Relaxed structures: Mg2Pd3Zn

In Mg2Pd3Zn, every Mg atom was replaced by Li, Al or Ag. Each began in the structure of Mg2Pd3Zn, and the atoms and the lattice relaxed within its symmetry.

Mg2Pd3Zn (P4/mmm), relaxed in r2SCAN (our DFT code):
{"group": "P4/mmm", "cell": {"a": 2.996, "c": 10.084}, "sites": [["Mg", "2g", 0, 0, 0.1715], ["Pd", "1c", 0.5, 0.5, 0], ["Pd", "2h", 0.5, 0.5, 0.3461], ["Zn", "1b", 0, 0, 0.5]]}

Mg2Pd3Zn (P4/mmm), relaxed in AM05 (VASP):
{"group": "P4/mmm", "cell": {"a": 2.972, "c": 10.131}, "sites": [["Mg", "2g", 0, 0, 0.1718], ["Pd", "1c", 0.5, 0.5, 0], ["Pd", "2h", 0.5, 0.5, 0.3469], ["Zn", "1b", 0, 0, 0.5]]}

Mg2Pd3Zn (P4/mmm), relaxed in N12 (VASP):
{"group": "P4/mmm", "cell": {"a": 2.986, "c": 10.114}, "sites": [["Mg", "2g", 0, 0, 0.1712], ["Pd", "1c", 0.5, 0.5, 0], ["Pd", "2h", 0.5, 0.5, 0.3456], ["Zn", "1b", 0, 0, 0.5]]}

Mg2Pd3Zn (P4/mmm), relaxed in r2SCAN+SOC (our DFT code):
{"group": "P4/mmm", "cell": {"a": 2.994, "c": 10.093}, "sites": [["Mg", "2g", 0, 0, 0.1715], ["Pd", "1c", 0.5, 0.5, 0], ["Pd", "2h", 0.5, 0.5, 0.3461], ["Zn", "1b", 0, 0, 0.5]]}

Mg2Pd3Zn (P4/mmm), relaxed in HSE12 (our DFT code):
{"group": "P4/mmm", "cell": {"a": 2.997, "c": 10.144}, "sites": [["Mg", "2g", 0, 0, 0.1708], ["Pd", "1c", 0.5, 0.5, 0], ["Pd", "2h", 0.5, 0.5, 0.3436], ["Zn", "1b", 0, 0, 0.5]]}

Li2Pd3Zn (P4/mmm), relaxed in PBEsol (our DFT code):
{"group": "P4/mmm", "cell": {"a": 2.969, "c": 8.874}, "sites": [["Li", "2g", 0, 0, 0.1614], ["Pd", "1c", 0.5, 0.5, 0], ["Pd", "2h", 0.5, 0.5, 0.3306], ["Zn", "1b", 0, 0, 0.5]]}

Li2Pd3Zn (P4/mmm), relaxed in AM05 (VASP):
{"group": "P4/mmm", "cell": {"a": 2.973, "c": 8.902}, "sites": [["Li", "2g", 0, 0, 0.1618], ["Pd", "1c", 0.5, 0.5, 0], ["Pd", "2h", 0.5, 0.5, 0.3313], ["Zn", "1b", 0, 0, 0.5]]}

Li2Pd3Zn (P4/mmm), relaxed in N12 (VASP):
{"group": "P4/mmm", "cell": {"a": 2.987, "c": 8.944}, "sites": [["Li", "2g", 0, 0, 0.1625], ["Pd", "1c", 0.5, 0.5, 0], ["Pd", "2h", 0.5, 0.5, 0.3313], ["Zn", "1b", 0, 0, 0.5]]}

Li2Pd3Zn (P4/mmm), relaxed in r2SCAN+SOC (our DFT code):
{"group": "P4/mmm", "cell": {"a": 2.988, "c": 8.93}, "sites": [["Li", "2g", 0, 0, 0.1613], ["Pd", "1c", 0.5, 0.5, 0], ["Pd", "2h", 0.5, 0.5, 0.3312], ["Zn", "1b", 0, 0, 0.5]]}

Li2Pd3Zn (P4/mmm), relaxed in HSE06 (our DFT code):
{"group": "P4/mmm", "cell": {"a": 2.999, "c": 9.005}, "sites": [["Li", "2g", 0, 0, 0.161], ["Pd", "1c", 0.5, 0.5, 0], ["Pd", "2h", 0.5, 0.5, 0.3308], ["Zn", "1b", 0, 0, 0.5]]}

Al2Pd3Zn (P4/mmm), relaxed in PBEsol (our DFT code):
{"group": "P4/mmm", "cell": {"a": 3.036, "c": 9.082}, "sites": [["Al", "2g", 0, 0, 0.1694], ["Pd", "1c", 0.5, 0.5, 0], ["Pd", "2h", 0.5, 0.5, 0.3288], ["Zn", "1b", 0, 0, 0.5]]}

Al2Pd3Zn (P4/mmm), relaxed in AM05 (VASP):
{"group": "P4/mmm", "cell": {"a": 3.035, "c": 9.08}, "sites": [["Al", "2g", 0, 0, 0.1692], ["Pd", "1c", 0.5, 0.5, 0], ["Pd", "2h", 0.5, 0.5, 0.3288], ["Zn", "1b", 0, 0, 0.5]]}

Al2Pd3Zn (P4/mmm), relaxed in r2SCAN+SOC (our DFT code):
{"group": "P4/mmm", "cell": {"a": 3.044, "c": 9.137}, "sites": [["Al", "2g", 0, 0, 0.1689], ["Pd", "1c", 0.5, 0.5, 0], ["Pd", "2h", 0.5, 0.5, 0.3283], ["Zn", "1b", 0, 0, 0.5]]}

Al2Pd3Zn (P4/mmm), relaxed in HSE06 (our DFT code):
{"group": "P4/mmm", "cell": {"a": 3.063, "c": 9.088}, "sites": [["Al", "2g", 0, 0, 0.1678], ["Pd", "1c", 0.5, 0.5, 0], ["Pd", "2h", 0.5, 0.5, 0.3256], ["Zn", "1b", 0, 0, 0.5]]}

Ag2Pd3Zn (P4/mmm), relaxed in AM05 (VASP):
{"group": "P4/mmm", "cell": {"a": 2.893, "c": 10.694}, "sites": [["Ag", "2g", 0, 0, 0.1748], ["Pd", "1c", 0.5, 0.5, 0], ["Pd", "2h", 0.5, 0.5, 0.354], ["Zn", "1b", 0, 0, 0.5]]}

Ag2Pd3Zn (P4/mmm), relaxed in N12 (VASP):
{"group": "P4/mmm", "cell": {"a": 2.938, "c": 10.601}, "sites": [["Ag", "2g", 0, 0, 0.1748], ["Pd", "1c", 0.5, 0.5, 0], ["Pd", "2h", 0.5, 0.5, 0.3549], ["Zn", "1b", 0, 0, 0.5]]}

Ag2Pd3Zn (P4/mmm), relaxed in r2SCAN+SOC (our DFT code):
{"group": "P4/mmm", "cell": {"a": 2.937, "c": 10.667}, "sites": [["Ag", "2g", 0, 0, 0.1751], ["Pd", "1c", 0.5, 0.5, 0], ["Pd", "2h", 0.5, 0.5, 0.3559], ["Zn", "1b", 0, 0, 0.5]]}

Ag2Pd3Zn (P4/mmm), relaxed in HSE12 (our DFT code) (doubtful: it relaxed to a cell whose proportions differ from the given one's by over 8%):
{"group": "P4/mmm", "cell": {"a": 3.039, "c": 10.115}, "sites": [["Ag", "2g", 0, 0, 0.1737], ["Pd", "1c", 0.5, 0.5, 0], ["Pd", "2h", 0.5, 0.5, 0.3551], ["Zn", "1b", 0, 0, 0.5]]}

Al2Pd3Zn (P4/mmm), held on the lattice of Mg2Pd3Zn, relaxed in r2SCAN (our DFT code):
{"group": "P4/mmm", "cell": {"a": 2.996, "c": 10.084}, "sites": [["Al", "2g", 0, 0, 0.1663], ["Pd", "1c", 0.5, 0.5, 0], ["Pd", "2h", 0.5, 0.5, 0.3233], ["Zn", "1b", 0, 0, 0.5]]}

Al2Pd3Zn (P4/mmm), held on the lattice of Mg2Pd3Zn, relaxed in PBEsol (our DFT code):
{"group": "P4/mmm", "cell": {"a": 2.97, "c": 10.125}, "sites": [["Al", "2g", 0, 0, 0.1669], ["Pd", "1c", 0.5, 0.5, 0], ["Pd", "2h", 0.5, 0.5, 0.3244], ["Zn", "1b", 0, 0, 0.5]]}

Al2Pd3Zn (P4/mmm), held on the lattice of Mg2Pd3Zn, relaxed in AM05 (VASP):
{"group": "P4/mmm", "cell": {"a": 2.972, "c": 10.131}, "sites": [["Al", "2g", 0, 0, 0.1666], ["Pd", "1c", 0.5, 0.5, 0], ["Pd", "2h", 0.5, 0.5, 0.3241], ["Zn", "1b", 0, 0, 0.5]]}

Al2Pd3Zn (P4/mmm), held on the lattice of Mg2Pd3Zn, relaxed in N12 (VASP):
{"group": "P4/mmm", "cell": {"a": 2.986, "c": 10.114}, "sites": [["Al", "2g", 0, 0, 0.1659], ["Pd", "1c", 0.5, 0.5, 0], ["Pd", "2h", 0.5, 0.5, 0.3206], ["Zn", "1b", 0, 0, 0.5]]}

Al2Pd3Zn (P4/mmm), held on the lattice of Mg2Pd3Zn, relaxed in r2SCAN+SOC (our DFT code):
{"group": "P4/mmm", "cell": {"a": 2.994, "c": 10.093}, "sites": [["Al", "2g", 0, 0, 0.1662], ["Pd", "1c", 0.5, 0.5, 0], ["Pd", "2h", 0.5, 0.5, 0.3234], ["Zn", "1b", 0, 0, 0.5]]}

Al2Pd3Zn (P4/mmm), held on the lattice of Mg2Pd3Zn, relaxed in HSE06 (our DFT code):
{"group": "P4/mmm", "cell": {"a": 2.998, "c": 10.163}, "sites": [["Al", "2g", 0, 0, 0.1649], ["Pd", "1c", 0.5, 0.5, 0], ["Pd", "2h", 0.5, 0.5, 0.3187], ["Zn", "1b", 0, 0, 0.5]]}
